Relaxed structures: Cs2GeCl4Br2

In Cs2GeCl4Br2, every Ge atom was replaced by Si, Sn or Pb. Each began in the structure of Cs2GeCl4Br2, and the atoms and the lattice relaxed within its symmetry.

Cs2GeCl4Br2 (I4/mmm), relaxed in PBEsol (our DFT code):
{"group": "I4/mmm", "cell": {"a": 7.427, "c": 10.105}, "sites": [["Br", "4e", 0, 0, 0.2451], ["Cl", "8h", 0.2209, 0.2209, 0], ["Cs", "4d", 0, 0.5, 0.25], ["Ge", "2a", 0, 0, 0]]}

Cs2GeCl4Br2 (I4/mmm), relaxed in MS-PBEl (VASP):
{"group": "I4/mmm", "cell": {"a": 7.816, "c": 10.922}, "sites": [["Br", "4e", 0, 0, 0.2295], ["Cl", "8h", 0.2115, 0.2115, 0], ["Cs", "4d", 0, 0.5, 0.25], ["Ge", "2a", 0, 0, 0]]}

Cs2GeCl4Br2 (I4/mmm), relaxed in LDA (CP2K):
{"group": "I4/mmm", "cell": {"a": 7.233, "c": 9.731}, "sites": [["Br", "4e", 0, 0, 0.2546], ["Cl", "8h", 0.225, 0.225, 0], ["Cs", "4d", 0, 0.5, 0.25], ["Ge", "2a", 0, 0, 0]]}

Cs2SiCl4Br2 (I4/mmm), relaxed in PBEsol (our DFT code):
{"group": "I4/mmm", "cell": {"a": 7.366, "c": 10.11}, "sites": [["Br", "4e", 0, 0, 0.2393], ["Cl", "8h", 0.2132, 0.2132, 0], ["Cs", "4d", 0, 0.5, 0.25], ["Si", "2a", 0, 0, 0]]}

Cs2SiCl4Br2 (I4/mmm), relaxed in r2SCAN (our DFT code):
{"group": "I4/mmm", "cell": {"a": 7.473, "c": 10.226}, "sites": [["Br", "4e", 0, 0, 0.2382], ["Cl", "8h", 0.2107, 0.2107, 0], ["Cs", "4d", 0, 0.5, 0.25], ["Si", "2a", 0, 0, 0]]}

Cs2SiCl4Br2 (I4/mmm), relaxed in MS-PBEl (VASP):
{"group": "I4/mmm", "cell": {"a": 7.757, "c": 10.852}, "sites": [["Br", "4e", 0, 0, 0.2254], ["Cl", "8h", 0.2033, 0.2033, 0], ["Cs", "4d", 0, 0.5, 0.25], ["Si", "2a", 0, 0, 0]]}

Cs2SiCl4Br2 (I4/mmm), relaxed in LDA (CP2K):
{"group": "I4/mmm", "cell": {"a": 7.186, "c": 9.708}, "sites": [["Br", "4e", 0, 0, 0.2502], ["Cl", "8h", 0.2171, 0.2171, 0], ["Cs", "4d", 0, 0.5, 0.25], ["Si", "2a", 0, 0, 0]]}

Cs2SnCl4Br2 (I4/mmm), relaxed in MS-PBEl (VASP):
{"group": "I4/mmm", "cell": {"a": 7.949, "c": 11.01}, "sites": [["Br", "4e", 0, 0, 0.2386], ["Cl", "8h", 0.2203, 0.2203, 0], ["Cs", "4d", 0, 0.5, 0.25], ["Sn", "2a", 0, 0, 0]]}

Cs2SnCl4Br2 (I4/mmm), relaxed in LDA (CP2K):
{"group": "I4/mmm", "cell": {"a": 7.298, "c": 9.964}, "sites": [["Br", "4e", 0, 0, 0.2605], ["Cl", "8h", 0.237, 0.237, 0], ["Cs", "4d", 0, 0.5, 0.25], ["Sn", "2a", 0, 0, 0]]}

Cs2PbCl4Br2 (I4/mmm), relaxed in PBEsol (our DFT code):
{"group": "I4/mmm", "cell": {"a": 7.592, "c": 10.294}, "sites": [["Br", "4e", 0, 0, 0.2598], ["Cl", "8h", 0.2386, 0.2386, 0], ["Cs", "4d", 0, 0.5, 0.25], ["Pb", "2a", 0, 0, 0]]}

Cs2PbCl4Br2 (I4/mmm), relaxed in r2SCAN (our DFT code):
{"group": "I4/mmm", "cell": {"a": 7.698, "c": 10.449}, "sites": [["Br", "4e", 0, 0, 0.2567], ["Cl", "8h", 0.2359, 0.2359, 0], ["Cs", "4d", 0, 0.5, 0.25], ["Pb", "2a", 0, 0, 0]]}

Cs2PbCl4Br2 (I4/mmm), relaxed in MS-PBEl (VASP):
{"group": "I4/mmm", "cell": {"a": 8.068, "c": 10.981}, "sites": [["Br", "4e", 0, 0, 0.2461], ["Cl", "8h", 0.2267, 0.2267, 0], ["Cs", "4d", 0, 0.5, 0.25], ["Pb", "2a", 0, 0, 0]]}

Cs2PbCl4Br2 (I4/mmm), relaxed in LDA (CP2K):
{"group": "I4/mmm", "cell": {"a": 7.358, "c": 9.96}, "sites": [["Br", "4e", 0, 0, 0.2661], ["Cl", "8h", 0.2429, 0.2429, 0], ["Cs", "4d", 0, 0.5, 0.25], ["Pb", "2a", 0, 0, 0]]}

Cs2PbCl4Br2 (I4/mmm), held on the lattice of Cs2GeCl4Br2, relaxed in HSE06 (our DFT code):
{"group": "I4/mmm", "cell": {"a": 7.625, "c": 10.477}, "sites": [["Br", "4e", 0, 0, 0.2538], ["Cl", "8h", 0.236, 0.236, 0], ["Cs", "4d", 0, 0.5, 0.25], ["Pb", "2a", 0, 0, 0]]}

Cs2PbCl4Br2 (I4/mmm), held on the lattice of Cs2GeCl4Br2, relaxed in PBEsol (our DFT code):
{"group": "I4/mmm", "cell": {"a": 7.427, "c": 10.105}, "sites": [["Br", "4e", 0, 0, 0.2637], ["Cl", "8h", 0.2433, 0.2433, 0], ["Cs", "4d", 0, 0.5, 0.25], ["Pb", "2a", 0, 0, 0]]}

Cs2PbCl4Br2 (I4/mmm), held on the lattice of Cs2GeCl4Br2, relaxed in r2SCAN (our DFT code):
{"group": "I4/mmm", "cell": {"a": 7.533, "c": 10.236}, "sites": [["Br", "4e", 0, 0, 0.2609], ["Cl", "8h", 0.2405, 0.2405, 0], ["Cs", "4d", 0, 0.5, 0.25], ["Pb", "2a", 0, 0, 0]]}

Cs2PbCl4Br2 (I4/mmm), held on the lattice of Cs2GeCl4Br2, relaxed in MS-PBEl (VASP):
{"group": "I4/mmm", "cell": {"a": 7.816, "c": 10.924}, "sites": [["Br", "4e", 0, 0, 0.2472], ["Cl", "8h", 0.2332, 0.2332, 0], ["Cs", "4d", 0, 0.5, 0.25], ["Pb", "2a", 0, 0, 0]]}

Cs2PbCl4Br2 (I4/mmm), held on the lattice of Cs2GeCl4Br2, relaxed in LDA (CP2K):
{"group": "I4/mmm", "cell": {"a": 7.232, "c": 9.732}, "sites": [["Br", "4e", 0, 0, 0.2708], ["Cl", "8h", 0.2463, 0.2463, 0], ["Cs", "4d", 0, 0.5, 0.25], ["Pb", "2a", 0, 0, 0]]}
